Monoclinic GaIn3BAs5 from first principles

This crystal was derived from GaAl4As5 (Cm; itself made from AlAs by substitution) by replacing Al by B, then replacing 75% of the B by In in an ordered pattern.

Structure relaxed by r2SCAN in a DFT program. Relaxed separately: the hybrid HSE06 and PBEsol.

Computing times, on virtual CPUs of a shared AMD EPYC server
Method | k-points | One run
r2SCAN | 9×9×9 | 2.5 min on 4 CPUs
PBEsol | 9×9×9 | 3.2 min on 2 CPUs
HSE06 | 5×5×5 | 91 s on 6 CPUs
One run is the wall time to compute the 10-atom cell from scratch, at fixed geometry with those k-points, plus any analysis of its bands, orbitals and charges, which differs between methods. Semilocal runs correct the energies, forces and stresses of HSE06 for a coarse k-mesh, and a single run's time leaves them out.

The HSE06 k-mesh is coarse, which can put its gap about 0.05 eV off.

The crystal is monoclinic (Cm). Its primitive cell in extended XYZ format, in Å:
10
Lattice="0 -4.0427 0 -6.7486 2.0214 -0.0483 -1.9031 2.0214 -8.7631" pbc="T T T"
In -8.597 0 -8.762
In -6.086 0 -3.726
In -2.589 0 -5.275
B -5.555 2.021 -7.036
Ga -3.071 -2.021 -1.56
As -0.645 -2.021 -1.419
As -3.616 0 -2.851
As -6.677 2.021 -5.281
As -3.507 2.021 -6.648
As -6.03 0 -8.085

Band gap (eV): r2SCAN gives 0.22, HSE06 gives 0.56, PBEsol gives 0.00
Formation energy (eV/atom): r2SCAN gives −0.214, HSE06 gives −0.190, PBEsol gives −0.064
Volume per atom (Å³): r2SCAN gives 23.87, HSE06 gives 23.82, PBEsol gives 23.57
Harmonic-mean electron mass (m_e): HSE06 gives 0.050
Harmonic-mean hole mass (m_e): HSE06 gives 0.09

The r2SCAN gap is so narrow that the bands may be crossed or inverted. r2SCAN+SOC in a DFT program has no result, as its electronic state failed the program's own checks.

At 0 K, r2SCAN finds no imaginary vibration at the zone centre. Its r2SCAN energy of mixing from GaB4As5 and GaIn4As5 in the Cm structure is +102 meV/atom.